Relaxed structures: WMoSe4

The amount of Nb in WMoSe4 was varied, by putting it in place of one W atom in cells of 36 and 24 atoms. In each cell the atoms and the lattice relaxed.

Nb substituting for W in WMoSe4 (P-3m1), 16.7% Nb, spin-polarized, relaxed in PBE+D3(BJ) (GPAW):
{"group": "P31m", "cell": {"a": 5.702, "c": 25.304}, "sites": [["Mo", "1a", 0, 0, 0.3752], ["Mo", "2b", "1/3", "2/3", 0.3752], ["Mo", "3c", 0, 0.6667, 0.6255], ["Nb", "1a", 0, 0, 0.8746], ["Se", "1a", 0, 0, 0.0583], ["Se", "1a", 0, 0, 0.191], ["Se", "1a", 0, 0, 0.5596], ["Se", "1a", 0, 0, 0.6914], ["Se", "2b", "1/3", "2/3", 0.0584], ["Se", "2b", "1/3", "2/3", 0.191], ["Se", "2b", "1/3", "2/3", 0.5596], ["Se", "2b", "1/3", "2/3", 0.6914], ["Se", "3c", 0, 0.6614, 0.9413], ["Se", "3c", 0, 0.6614, 0.8079], ["Se", "3c", 0, 0.6667, 0.4412], ["Se", "3c", 0, 0.6667, 0.3093], ["W", "2b", "1/3", "2/3", 0.8746], ["W", "3c", 0, 0.6667, 0.1247]]}

Nb substituting for W in WMoSe4 (P-3m1), 25% Nb, relaxed in PBE+D3(BJ) (GPAW):
24
Lattice="1.6463 2.8515 0 1.6463 -2.8515 0 0 0 -50.7986" pbc="T T T"
Se 1.646 -0.95 -49.309
W 1.646 0.95 -47.63
Se 1.646 -0.95 -45.952
Se 1.646 0.95 -42.96
Mo 1.646 -0.95 -41.293
Se 1.646 0.95 -39.625
Se 1.646 -0.95 -36.618
Mo 1.646 0.95 -34.95
Se 1.646 -0.95 -33.282
Se 1.646 0.95 -30.262
W 1.646 -0.95 -28.582
Se 1.646 0.95 -26.903
Se 1.646 -0.95 -23.879
W 1.646 0.95 -22.199
Se 1.646 -0.95 -20.519
Se 1.646 0.95 -17.508
Mo 1.646 -0.95 -15.841
Se 1.646 0.95 -14.173
Se 1.646 -0.95 -11.18
Mo 1.646 0.95 -9.513
Se 1.646 -0.95 -7.846
Se 1.646 0.95 -4.915
Nb 1.646 -0.95 -3.187
Se 1.646 0.95 -1.457
